LaTi2Zn (P4/mmm)

This crystal was built from LaSc2Zn (P4/mmm) by replacing Sc by Ti.

r2SCAN: meta-GGA DFT (our DFT code), gave the structure
PBEsol: plane-wave DFT (our DFT code), relaxed for itself

Computing times, on virtual CPUs of a shared AMD EPYC server
Method | k-points | One run
r2SCAN (our DFT code) | 11×11×5 | 27 s on 1 CPU
PBEsol (our DFT code) | 11×11×5 | 19 s on 1 CPU
r2SCAN+D3(BJ)-ATM (our DFT code) | 11×11×5 | 18 s on 1 CPU
MS-PBEl (VASP) | 11×11×5 | not given
HSE06 (our DFT code) | 9×9×4 | 39 s on 2 CPUs
PBEsol+DMFT (w2dynamics) | 14×14×6 | not given
One run is the wall time to compute the 4-atom cell from scratch, at fixed geometry with those k-points, plus any analysis of its bands, orbitals and charges, which differs between methods. DMFT's k-points and times are for primitive cells, which can have fewer atoms, and one run covers its bands and all the iterations of its loop.

The plasma energy is the unscreened one, from the bands' slopes on the Fermi surface, which was sampled on a fine grid of its own, and not on the k-mesh. It is not the plasmon's energy, which is shifted by transitions between bands. Among metals that have been measured, Drude fits to optical data mostly come within 10% of such values for simple and noble metals. They are up to about 40% lower for transition metals and their compounds, and lower still for strongly correlated ones. The mean over directions is a root mean square. The product ρλ of resistivity and mean free path follows from the Fermi surface alone, which was sampled on a fine grid of its own, and not on the k-mesh. It assumes one mean free path λ for all electrons, and gives neither ρ nor λ by itself. The smaller it is, the less resistivity a thin film's or wire's surfaces add. As a guide to real films it is rough: among metals that have been measured, fits to resistivity against thickness match it for some, and are larger for most, at times tenfold. The mean over directions is a harmonic one, and can be far from the value in any one direction: here the values in the basal plane and along c differ by a factor of up to 1.9.

The crystal is tetragonal (P4/mmm). Its primitive cell in POSCAR format:
LaTi2Zn
1.0
3.2326 0 0
0 3.2326 0
0 0 7.7037
Ti Zn La
2 1 1
Direct
0.5 0.5 0.3106
0.5 0.5 0.6894
0 0 0.5
0 0 0

At 0 K, PBEsol finds an imaginary vibration in a supercell of 200 atoms, which may only come from too few k-points, though PBEsol in the program Quantum ESPRESSO finds no imaginary vibration at the zone centre. In r2SCAN it is unstable against its elements.

Property | r2SCAN | PBEsol
Formation energy (eV/atom) | 0.112 | 0.094
Volume per atom (Å³) | 20.13 | 19.25
Drude plasma energy (mean over directions), in eV | 3.32 | 3.45
Resistivity times mean free path, ρλ (mean over directions), in 10⁻¹⁶ Ω m² | 17.0 | 14.7

It has no band gap in r2SCAN, and the states at the Fermi level are mainly Ti d. It has none in HSE06 either. The machine-learned potential SevenNet-l3i5 has no result, as it relaxes the crystal to another structure. Dynamical mean-field theory (PBEsol+DMFT in w2dynamics; U = 3.7 eV and J = 0.57 eV on Ti d; no 4f states) describes the paramagnet at 600 K. Such results depend on U and J. The paramagnet is a Fermi liquid. It has a mass enhancement of 1.2 and no large unscreened d moment.